Computed properties of NiMoO4 (Cmcm)

The starting structure is a calculated one from the Open Quantum Materials Database.

How was it computed?
Structure relaxed by HSE06 in our DFT code. Relaxed separately: r2SCAN (our DFT code) and the machine-learned potential PET-OMat-S.

Computing times, on virtual CPUs of a shared AMD EPYC server
Method | k-points | One run
HSE06 (our DFT code) | 5×5×4 | 64 s on 4 CPUs
HSE06 (VASP) | 3×3×3 | not given
r2SCAN (our DFT code) | 5×5×4 | 66 s on 1 CPU
r2SCAN+rVV10 (our DFT code) | 5×5×4 | 75 s on 2 CPUs
HISS (our DFT code) | 3×3×2 | 1.8 min on 1 CPU
PET-OMat-S | n/a | under 1 s on 1 CPU
PBEsol+DMFT (w2dynamics) | 8×8×6 | not given
One run is the wall time to compute the 12-atom cell from scratch, at fixed geometry with those k-points, plus any analysis of its bands, orbitals and charges, which differs between methods. Semilocal runs correct the energies, forces and stresses of HSE06 (VASP) for a coarse k-mesh, and a single run's time leaves them out. DMFT's k-points and times are for primitive cells, which can have fewer atoms, and one run covers its bands and all the iterations of its loop.

Bulk NiMoO4 was computed with parallel spins. At its relaxed geometry under PBEsol, the lower of two antiparallel starts ends within 15 meV per magnetic atom, so the true order is left open.

What does the calculation predict?
Property | HSE06 | r2SCAN | PET-OMat-S
Band gap (eV) | 4.27 | 2.14 | n/a
Formation energy (eV/atom) | −1.815 | −1.826 | n/a
Spin moment per atom (μB) | 0.33 | 0.33 | n/a
Volume per atom (Å³) | 12.84 | 12.50 | 13.22

In HSE06 the conduction edge is mainly Ni d and Mo d. PBEsol in our DFT code disagrees on the band gap, giving 0.62 eV. Local-orbital optB88-vdW in the program SIESTA disagrees on the band gap, giving 0.86 eV. Dynamical mean-field theory (PBEsol+DMFT in w2dynamics; U = 8.9 eV and J = 0.93 eV on Ni d; a static U of 8 eV on O p) describes the paramagnet at 600 K. Such results depend on U and J, and a gap is typically 0.6 eV off. The paramagnet is an insulator, whose states are 51% Ni d just below the gap and 8% just above. It has a gap of about 3.6 eV and unscreened d moments of up to 1.9 μB.

What has been measured?
A sample of this composition has been made, with a cell that fits C2/m (quoted by Gómez et al., 2026).

What is known of its stability?
At 0 K, PBEsol in our DFT code finds no imaginary vibration at the zone centre.

Where are the atoms?
The crystal is orthorhombic (Cmcm). Its primitive cell in fractional coordinates:
a, b, c = 5.16, 5.16, 6.299 Å; α, β, γ = 90°, 90°, 113.25°
O 0.7657 0.2343 0.5305
O 0.2343 0.7657 0.4695
O 0.2343 0.7657 0.0305
O 0.7657 0.2343 0.9695
O 0.2678 0.2154 0.75
O 0.7322 0.7846 0.25
O 0.2154 0.2678 0.25
O 0.7846 0.7322 0.75
Ni 0 0 0.5
Ni 0 0 0
Mo 0.6472 0.3528 0.75
Mo 0.3528 0.6472 0.25